Crystal record: TiVTaS6 (P3m1)

TiVTaS6 was built from TiSnTaS6 (P3m1; itself made from SnS2 by substitution) by replacing Sn by V.

We optimised the atoms and lattice with plane-wave rVV10 in the DFT code, keeping the symmetry. For comparison we relaxed it with the hybrid HSE06+D3(BJ).

Computing times, on virtual CPUs of a shared Intel Xeon server
Method | k-points | One run
rVV10 | 10×10×2 | 2.1 min on 1 CPU
r2SCAN+D3(BJ) | 10×10×2 | 2 min on 1 CPU
HSE06+D3(BJ) | 10×10×2 | 2.4 min on 6 CPUs
PBEsol+DMFT (w2dynamics) | 14×14×2 | not given
One run is the wall time to compute the 9-atom cell from scratch, at fixed geometry with those k-points, plus any analysis of its bands, orbitals and charges, which differs between methods. DMFT's k-points and times are for primitive cells, which can have fewer atoms, and one run covers its bands and all the iterations of its loop.

The formation energy's elemental references include the S8 molecule. HSE06+D3(BJ): In tests on layered crystals, this functional made a layer's own lattice about 1% too small, and put the layers about 3% too close. HSE06+D3(BJ) tends to make a metal's bands too wide and its moments too large, so a GGA is often nearer to measurement. Bulk TiVTaS6 was computed with parallel spins. At its relaxed geometry under rVV10, the lower of two antiparallel starts ends within 15 meV per magnetic atom, so the true order is left open. The geometry comes from the rVV10 functional, which tends to make lattice constants too large, by up to about 3%.

Method | Formation energy (eV/atom) | Spin moment per atom (μB) | Volume per atom (Å³)
rVV10 | −1.182 | 0.11 | 19.14
HSE06+D3(BJ) | −1.316 | 0.11 | 17.46

It has no band gap in rVV10, and the states at the Fermi level are mainly V d, Ta d and S p. It has none in HSE06+D3(BJ) either. Dynamical mean-field theory (PBEsol+DMFT in w2dynamics; U = 4.9 eV and J = 0.64 eV on V d; a static U of 3 eV on S p) describes the paramagnet at 600 K. Such results depend on U and J, and some true Mott insulators stay metals. The paramagnet is a Fermi liquid. It has a mass enhancement of 1.6 and unscreened d moments of up to 0.8 μB.

At 0 K, rVV10 finds it unstable, with imaginary vibration at the zone centre (down to 49i cm⁻¹), though r2SCAN+D3(BJ) in a DFT program finds no imaginary vibration at the zone centre.

data_TiVTaS6
_symmetry_space_group_name_H-M 'P3m1'
_symmetry_Int_Tables_number 156
_cell_length_a 3.384
_cell_length_b 3.384
_cell_length_c 17.366
_cell_angle_alpha 90
_cell_angle_beta 90
_cell_angle_gamma 120
loop_
_atom_site_label
_atom_site_fract_x
_atom_site_fract_y
_atom_site_fract_z
S1 0.3333 0.6667 0.0786
S2 0.6667 0.3333 0.2429
S3 0.3333 0.6667 0.4214
S4 0.6667 0.3333 0.5865
S5 0.3333 0.6667 0.7532
S6 0.6667 0.3333 0.9174
Ti1 0 0 0.6701
V1 0 0 0.9978
Ta1 0 0 0.3321